Relaxed structures: ScAgPtO4

One point defect at a time was put into ScAgPtO4: O vacancy (next to 1 Ag, 2 Pt and 1 Sc); O vacancy (next to 1 Ag, 1 Pt and 2 Sc); Ag vacancy. The perfect cell has 28 atoms. Its lattice was held, and the atoms relaxed.

ScAgPtO4 (Imma), relaxed in r2SCAN:
{"group": "Imma", "cell": {"a": 6.352, "b": 6.473, "c": 8.835}, "sites": [["Ag", "4e", 0, 0.25, 0.3735], ["O", "8h", 0, 0.0513, 0.7594], ["O", "8i", 0.2114, 0.25, 0.9802], ["Pt", "4d", 0.25, 0.25, 0.75], ["Sc", "4a", 0, 0, 0]]}

ScAgPtO4 (Imma), relaxed in PBEsol:
{"group": "Imma", "cell": {"a": 6.335, "b": 6.435, "c": 8.764}, "sites": [["Ag", "4e", 0, 0.25, 0.3739], ["O", "8h", 0, 0.0507, 0.7581], ["O", "8i", 0.2119, 0.25, 0.9814], ["Pt", "4d", 0.25, 0.25, 0.75], ["Sc", "4a", 0, 0, 0]]}

ScAgPtO4 (Imma), relaxed in r2SCAN+D3(BJ):
{"group": "Imma", "cell": {"a": 6.336, "b": 6.456, "c": 8.782}, "sites": [["Ag", "4e", 0, 0.25, 0.3724], ["O", "8h", 0, 0.0511, 0.7587], ["O", "8i", 0.2116, 0.25, 0.9811], ["Pt", "4d", 0.25, 0.25, 0.75], ["Sc", "4a", 0, 0, 0]]}

A neutral O vacancy (next to 1 Ag, 2 Pt and 1 Sc) in ScAgPtO4 (Imma), 28-atom cell, relaxed in r2SCAN:
27
Lattice="-6.352 0 0 0 -6.4726 0 0 0 8.8351" pbc="T T T"
O -5.031 -5.072 0.224
O -1.321 -5.072 0.224
Ag -3.176 -1.565 1.12
O 0 -3.67 2.132
O -3.176 -3.597 2.162
Pt -4.82 -4.955 2.265
Pt -1.532 -4.955 2.265
O -3.176 -6.21 2.405
Ag 0 -0.541 3.328
Sc -3.176 -3.113 4.233
O -4.507 -4.742 4.274
O -1.845 -4.742 4.274
Sc -3.176 -6.362 4.5
O -4.575 -1.507 4.548
O -1.777 -1.507 4.548
Ag 0 -4.92 5.558
O -3.176 -2.939 6.425
Pt -4.764 -1.668 6.595
Pt -1.588 -1.668 6.595
O -3.176 -0.369 6.593
O 0 -2.957 6.675
O 0 -0.383 6.741
Ag -3.176 -4.774 7.789
O -5.001 -1.799 8.638
O -1.351 -1.799 8.638
Sc 0 -3.413 8.833
Sc 0 -0.173 8.807

A neutral O vacancy (next to 1 Ag, 2 Pt and 1 Sc) in ScAgPtO4 (Imma), 28-atom cell, relaxed in PBEsol:
27
Lattice="-6.335 0 0 0 -6.4349 0 0 0 8.7637" pbc="T T T"
Sc 0 -0.213 0.018
O -5.009 -5.076 0.214
O -1.326 -5.076 0.214
Ag -3.167 -1.548 1.104
O 0 -3.661 2.102
O -3.167 -3.578 2.113
Pt -4.803 -4.934 2.246
Pt -1.532 -4.934 2.246
O -3.167 -6.184 2.391
Ag 0 -0.503 3.328
O -4.496 -4.676 4.246
O -1.839 -4.676 4.246
Sc -3.167 -3.053 4.167
Sc -3.167 -6.283 4.49
O -4.566 -1.464 4.507
O -1.769 -1.464 4.507
Ag 0 -4.915 5.503
O -3.167 -2.925 6.365
Pt -4.752 -1.657 6.544
Pt -1.583 -1.657 6.544
O 0 -2.945 6.596
O -3.167 -0.363 6.563
O 0 -0.378 6.704
Ag -3.167 -4.73 7.727
O -4.982 -1.824 8.577
O -1.353 -1.824 8.577
Sc 0 -3.436 8.735

A neutral O vacancy (next to 1 Ag, 2 Pt and 1 Sc) in ScAgPtO4 (Imma), 28-atom cell, relaxed in r2SCAN+D3(BJ):
27
Lattice="-6.3357 0 0 0 -6.4562 0 0 0 8.7823" pbc="T T T"
Sc 0 -0.192 0.002
O -5.015 -5.074 0.215
O -1.321 -5.074 0.215
Ag -3.168 -1.552 1.119
O 0 -3.653 2.117
O -3.168 -3.589 2.132
Pt -4.808 -4.942 2.251
Pt -1.528 -4.942 2.251
O -3.168 -6.193 2.394
Ag 0 -0.542 3.3
Sc -3.168 -3.087 4.193
O -4.497 -4.713 4.255
O -1.839 -4.713 4.255
Sc -3.168 -6.327 4.488
O -4.566 -1.489 4.513
O -1.77 -1.489 4.513
Ag 0 -4.924 5.534
O -3.168 -2.933 6.379
O 0 -2.953 6.62
Pt -4.753 -1.665 6.557
Pt -1.583 -1.665 6.557
O -3.168 -0.367 6.569
O 0 -0.383 6.714
Ag -3.168 -4.753 7.732
O -4.985 -1.812 8.593
O -1.351 -1.812 8.593
Sc 0 -3.423 8.766

A neutral O vacancy (next to 1 Ag, 1 Pt and 2 Sc) in ScAgPtO4 (Imma), 28-atom cell, relaxed in r2SCAN:
27
Lattice="-6.352 0 0 0 -6.4726 0 0 0 8.8351" pbc="T T T"
O -1.356 -4.854 0.012
Ag -3.4 -1.618 1.266
O -6.337 -6.145 1.927
O -6.337 -3.564 1.927
Pt -4.752 -4.854 1.995
Pt -1.582 -4.854 2.089
O -3.188 -6.114 2.318
O -3.188 -3.595 2.318
Ag -6.285 -1.618 3.31
O -1.726 -4.854 4.088
Sc -3.124 -6.438 4.501
Sc -3.124 -3.271 4.501
O -4.439 -1.618 4.604
O -1.762 -1.618 4.685
Ag -6.141 -4.854 4.872
O -4.111 -4.854 5.161
Pt -4.739 -1.618 6.631
O -6.319 -2.921 6.651
O -3.138 -2.892 6.667
Pt -1.57 -1.618 6.683
O -6.319 -0.315 6.651
O -3.138 -0.344 6.667
Ag -3.596 -4.854 7.971
O -5.108 -1.618 8.639
Sc -0.186 -3.151 8.74
Sc -0.186 -0.085 8.74
O -1.474 -1.618 8.75

A neutral O vacancy (next to 1 Ag, 1 Pt and 2 Sc) in ScAgPtO4 (Imma), 28-atom cell, relaxed in PBEsol:
27
Lattice="-6.335 0 0 0 -6.4349 0 0 0 8.7637" pbc="T T T"
O -1.371 -4.826 0.003
Ag -3.403 -1.609 1.25
O -6.317 -6.111 1.912
O -6.317 -3.541 1.912
Pt -4.74 -4.826 1.982
Pt -1.575 -4.826 2.066
O -3.181 -6.08 2.293
O -3.181 -3.572 2.293
Ag -6.263 -1.609 3.294
O -1.702 -4.826 4.066
Sc -3.113 -6.403 4.466
Sc -3.113 -3.25 4.466
O -4.422 -1.609 4.549
O -1.753 -1.609 4.645
Ag -6.089 -4.826 4.778
O -4.1 -4.826 5.142
O -6.3 -2.906 6.57
O -3.131 -2.882 6.628
Pt -4.722 -1.609 6.571
Pt -1.562 -1.609 6.64
O -6.3 -0.312 6.57
O -3.131 -0.335 6.628
Ag -3.636 -4.826 7.993
O -5.095 -1.609 8.568
Sc -0.186 -3.138 8.653
O -1.477 -1.609 8.699
Sc -0.186 -0.079 8.653

A neutral O vacancy (next to 1 Ag, 1 Pt and 2 Sc) in ScAgPtO4 (Imma), 28-atom cell, relaxed in r2SCAN+D3(BJ):
27
Lattice="-6.3357 0 0 0 -6.4562 0 0 0 8.7823" pbc="T T T"
O -1.359 -4.842 0
Ag -3.387 -1.614 1.263
O -6.324 -6.131 1.919
O -6.324 -3.553 1.919
Pt -4.742 -4.842 1.983
Pt -1.58 -4.842 2.073
O -3.182 -6.099 2.301
O -3.182 -3.585 2.301
Ag -6.27 -1.614 3.28
O -1.721 -4.842 4.069
Sc -3.115 -6.421 4.476
Sc -3.115 -3.263 4.476
O -4.426 -1.614 4.564
O -1.755 -1.614 4.649
Ag -6.122 -4.842 4.844
O -4.099 -4.842 5.148
O -6.299 -2.918 6.597
O -3.126 -2.888 6.637
Pt -4.722 -1.614 6.588
Pt -1.562 -1.614 6.644
O -6.299 -0.311 6.597
O -3.126 -0.34 6.637
Ag -3.617 -4.842 7.942
O -5.092 -1.614 8.591
Sc -0.182 -3.147 8.683
O -1.468 -1.614 8.707
Sc -0.182 -0.081 8.683

A neutral Ag vacancy in ScAgPtO4 (Imma), 28-atom cell, relaxed in r2SCAN:
27
Lattice="-6.352 0 0 0 -6.4726 0 0 0 8.8351" pbc="T T T"
O -5.012 -4.854 0.177
O -1.34 -4.854 0.177
Ag -3.176 -1.618 1.087
O 0 -6.145 2.124
O 0 -3.564 2.124
Pt -4.767 -4.854 2.22
Pt -1.585 -4.854 2.22
O -3.176 -6.142 2.29
O -3.176 -3.567 2.29
Ag 0 -1.618 3.368
O -4.529 -4.854 4.228
O -1.823 -4.854 4.228
Sc -3.176 -6.416 4.447
Sc -3.176 -3.293 4.447
O -4.52 -1.618 4.609
O -1.832 -1.618 4.609
O -3.176 -2.905 6.56
Pt -4.775 -1.618 6.622
Pt -1.577 -1.618 6.622
O -3.176 -0.332 6.56
O 0 -2.896 6.686
O 0 -0.341 6.686
Ag -3.176 -4.854 7.747
O -5.008 -1.618 8.652
O -1.344 -1.618 8.652
Sc 0 -6.455 8.782
Sc 0 -3.254 8.782

A neutral Ag vacancy in ScAgPtO4 (Imma), 28-atom cell, relaxed in PBEsol:
27
Lattice="-6.335 0 0 0 -6.4349 0 0 0 8.7637" pbc="T T T"
O -4.998 -4.826 0.163
O -1.337 -4.826 0.163
Ag -3.167 -1.609 1.08
O 0 -6.11 2.121
O 0 -3.542 2.121
Pt -4.754 -4.826 2.199
Pt -1.581 -4.826 2.199
O -3.167 -6.108 2.257
O -3.167 -3.545 2.257
Ag 0 -1.609 3.333
O -4.517 -4.826 4.201
O -1.818 -4.826 4.201
Sc -3.167 -6.376 4.409
Sc -3.167 -3.276 4.409
O -4.513 -1.609 4.563
O -1.822 -1.609 4.563
O -3.167 -2.889 6.519
O -3.167 -0.328 6.519
O 0 -2.877 6.625
Pt -4.762 -1.609 6.571
Pt -1.573 -1.609 6.571
O 0 -0.34 6.625
Ag -3.167 -4.826 7.685
O -4.991 -1.609 8.595
O -1.344 -1.609 8.595
Sc 0 -6.417 8.712
Sc 0 -3.235 8.712

A neutral Ag vacancy in ScAgPtO4 (Imma), 28-atom cell, relaxed in r2SCAN+D3(BJ):
27
Lattice="-6.3357 0 0 0 -6.4562 0 0 0 8.7823" pbc="T T T"
O -4.997 -4.842 0.169
O -1.338 -4.842 0.169
Ag -3.168 -1.614 1.09
O 0 -6.131 2.117
O 0 -3.554 2.117
Pt -4.756 -4.842 2.21
Pt -1.58 -4.842 2.21
O -3.168 -6.128 2.274
O -3.168 -3.557 2.274
Ag 0 -1.614 3.337
O -4.523 -4.842 4.217
O -1.812 -4.842 4.217
Sc -3.168 -6.399 4.423
Sc -3.168 -3.285 4.423
O -4.508 -1.614 4.571
O -1.828 -1.614 4.571
O -3.168 -2.898 6.529
O -3.168 -0.33 6.529
O 0 -2.893 6.634
Pt -4.764 -1.614 6.581
Pt -1.572 -1.614 6.581
O 0 -0.335 6.634
Ag -3.168 -4.842 7.691
O -4.995 -1.614 8.608
O -1.341 -1.614 8.608
Sc 0 -6.438 8.727
Sc 0 -3.247 8.727
